Trigonal Ta5Nb2C7 from first principles

The starting structure is that of TaC (Fm-3m), with 2/7 of the Ta replaced by Nb in one ordered arrangement.

We optimised the atoms and lattice with plane-wave r2SCAN in our DFT code, keeping the symmetry. For comparison we relaxed it with PBEsol (our DFT code) and the machine-learned potential MACE-MPA-0.

Computing times, on virtual CPUs of a shared AMD EPYC server
Method | k-points | One run
r2SCAN (our DFT code) | 12×12×12 | 82 s on 2 CPUs
r2SCAN (VASP) | 12×12×12 | not given
PBEsol (our DFT code) | 12×12×12 | 2 min on 1 CPU
TM (VASP) | 12×12×12 | not given
r2SCAN+SOC (our DFT code) | 12×12×12 | 94 s on 8 CPUs
HSEsol (our DFT code) | 11×11×11 | 60 s on 16 CPUs
HSE06 (our DFT code) | 11×11×11 | 60 s on 16 CPUs
MACE-MPA-0 | n/a | under 1 s on 1 CPU
One run is the wall time to compute the 14-atom cell from scratch, at fixed geometry with those k-points, plus any analysis of its bands, orbitals and charges, which differs between methods.

The formation energy's elemental references include diamond-cubic C. The density of states is a broadened average over interpolated bands, and can be 20% or more from the value at the Fermi level itself.

Formation energy (eV/atom): r2SCAN gives −0.731, PBEsol gives −0.674, MACE-MPA-0 gives −0.614
Bulk modulus (GPa): PBEsol gives 337, MACE-MPA-0 gives 369
Density of states within 0.4 eV of E_F (states/eV per atom): r2SCAN gives 0.31, PBEsol gives 0.32
Shear modulus (GPa): PBEsol gives 231, MACE-MPA-0 gives 205

At 0 K, PBEsol finds no imaginary vibration at the zone centre.

data_Ta5Nb2C7
_symmetry_space_group_name_H-M 'R-3m'
_symmetry_Int_Tables_number 166
_cell_length_a 3.159
_cell_length_b 3.159
_cell_length_c 54.177
_cell_angle_alpha 90
_cell_angle_beta 90
_cell_angle_gamma 120
loop_
_atom_site_label
_atom_site_fract_x
_atom_site_fract_y
_atom_site_fract_z
C1 0 0 0.428
C2 0 0 0.2858
C3 0 0 0
C4 0 0 0.1432
Nb1 0 0 0.2144
Ta1 0 0 0.0714
Ta2 0 0 0.357
Ta3 0 0 0.5